Relaxed structures: MnAu4Al2

In MnAu4Al2, one Mn atom in 4 was replaced by Mg or Cu. All runs used one cell of 28 atoms, in which the atoms and the lattice relaxed.

MnAu4Al2 (I4/mmm), spin-polarized, relaxed in PBEsol (our DFT code):
{"group": "I4/mmm", "cell": {"a": 5.896, "c": 6.814}, "sites": [["Al", "4c", 0, 0.5, 0], ["Au", "8f", 0.25, 0.25, 0.25], ["Mn", "2a", 0, 0, 0]]}

MnAu4Al2 (I4/mmm), spin-polarized, relaxed in r2SCAN (VASP) (doubtful: it relaxed to a cell whose proportions differ from the given one's by over 8%):
{"group": "I4/mmm", "cell": {"a": 6.191, "c": 6.352}, "sites": [["Al", "4c", 0, 0.5, 0], ["Au", "8f", 0.25, 0.25, 0.25], ["Mn", "2a", 0, 0, 0]]}

Mg substituting for Mn in MnAu4Al2 (I4/mmm), 1 in 4, spin-polarized, relaxed in PBEsol (our DFT code):
{"group": "I4/mmm", "cell": {"a": 8.537, "c": 13.147}, "sites": [["Al", "8f", 0.25, 0.25, 0.25], ["Al", "8h", 0.2436, 0.2436, 0.5], ["Au", "16n", 0, 0.244, 0.3704], ["Au", "16n", 0, 0.2661, 0.1168], ["Mg", "2a", 0, 0, 0], ["Mn", "2b", 0, 0, 0.5], ["Mn", "4d", 0, 0.5, 0.25]]}

Mg substituting for Mn in MnAu4Al2 (I4/mmm), 1 in 4, spin-polarized, relaxed in r2SCAN (VASP) (doubtful: it relaxed to a cell whose proportions differ from the given one's by over 8%):
{"group": "I4/mmm", "cell": {"a": 8.823, "c": 12.562}, "sites": [["Al", "8f", 0.25, 0.25, 0.25], ["Al", "8h", 0.2454, 0.2454, 0.5], ["Au", "16n", 0, 0.2439, 0.3697], ["Au", "16n", 0, 0.2588, 0.1196], ["Mg", "2a", 0, 0, 0], ["Mn", "2b", 0, 0, 0.5], ["Mn", "4d", 0, 0.5, 0.25]]}

Mg substituting for Mn in MnAu4Al2 (I4/mmm), 1 in 4, spin-polarized, relaxed in HSE06 (our DFT code) (doubtful):
{"group": "I4/mmm", "cell": {"a": 8.864, "c": 12.63}, "sites": [["Al", "8f", 0.25, 0.25, 0.25], ["Al", "8h", 0.2455, 0.2455, 0.5], ["Au", "16n", 0, 0.2433, 0.3692], ["Au", "16n", 0, 0.2576, 0.1195], ["Mg", "2a", 0, 0, 0], ["Mn", "2b", 0, 0, 0.5], ["Mn", "4d", 0, 0.5, 0.25]]}

Cu substituting for Mn in MnAu4Al2 (I4/mmm), 1 in 4, spin-polarized, relaxed in PBEsol (our DFT code):
{"group": "I4/mmm", "cell": {"a": 8.308, "c": 13.644}, "sites": [["Al", "8f", 0.25, 0.25, 0.25], ["Al", "8h", 0.2499, 0.2499, 0.5], ["Au", "16n", 0, 0.2489, 0.1244], ["Au", "16n", 0, 0.2512, 0.3758], ["Cu", "2a", 0, 0, 0], ["Mn", "2b", 0, 0, 0.5], ["Mn", "4d", 0, 0.5, 0.25]]}
